Relaxed structures: Ge7Si

Biaxial strain was applied to Ge7Si in the (0001) plane. Positive strain is tensile. The atoms and the rest of the lattice relaxed, so that the only stress is the imposed one.

Ge7Si (P3m1), +1% biaxial strain in the (0001) plane, relaxed in PBEsol (GPAW):
{"group": "P3m1", "cell": {"a": 4.03, "c": 13.034}, "sites": [["Ge", "1a", 0, 0, 0.4053], ["Ge", "1a", 0, 0, 0.5937], ["Ge", "1a", 0, 0, 0.9095], ["Ge", "1b", "1/3", "2/3", 0.152], ["Ge", "1b", "1/3", "2/3", 0.3426], ["Ge", "1c", "2/3", "1/3", 0.6565], ["Ge", "1c", "2/3", "1/3", 0.8466], ["Si", "1a", 0, 0, 0.0938]]}

Ge7Si (P3m1), +2% biaxial strain in the (0001) plane, relaxed in PBEsol (GPAW):
{"group": "P3m1", "cell": {"a": 4.07, "c": 12.97}, "sites": [["Ge", "1a", 0, 0, 0.4047], ["Ge", "1a", 0, 0, 0.5942], ["Ge", "1a", 0, 0, 0.909], ["Ge", "1b", "1/3", "2/3", 0.1514], ["Ge", "1b", "1/3", "2/3", 0.3433], ["Ge", "1c", "2/3", "1/3", 0.6558], ["Ge", "1c", "2/3", "1/3", 0.8472], ["Si", "1a", 0, 0, 0.0943]]}

Ge7Si (P3m1), +3% biaxial strain in the (0001) plane, relaxed in PBEsol (GPAW):
{"group": "P3m1", "cell": {"a": 4.109, "c": 12.934}, "sites": [["Ge", "1a", 0, 0, 0.4044], ["Ge", "1a", 0, 0, 0.5946], ["Ge", "1a", 0, 0, 0.9086], ["Ge", "1b", "1/3", "2/3", 0.151], ["Ge", "1b", "1/3", "2/3", 0.3437], ["Ge", "1c", "2/3", "1/3", 0.6554], ["Ge", "1c", "2/3", "1/3", 0.8476], ["Si", "1a", 0, 0, 0.0946]]}

Ge7Si (P3m1), +3% biaxial strain in the (0001) plane, other dimensions held, relaxed in PBEsol (GPAW):
{"group": "P3m1", "cell": {"a": 4.109, "c": 13.08}, "sites": [["Ge", "1a", 0, 0, 0.4047], ["Ge", "1a", 0, 0, 0.5941], ["Ge", "1a", 0, 0, 0.9092], ["Ge", "1b", "1/3", "2/3", 0.1515], ["Ge", "1b", "1/3", "2/3", 0.3433], ["Ge", "1c", "2/3", "1/3", 0.6558], ["Ge", "1c", "2/3", "1/3", 0.8472], ["Si", "1a", 0, 0, 0.0942]]}
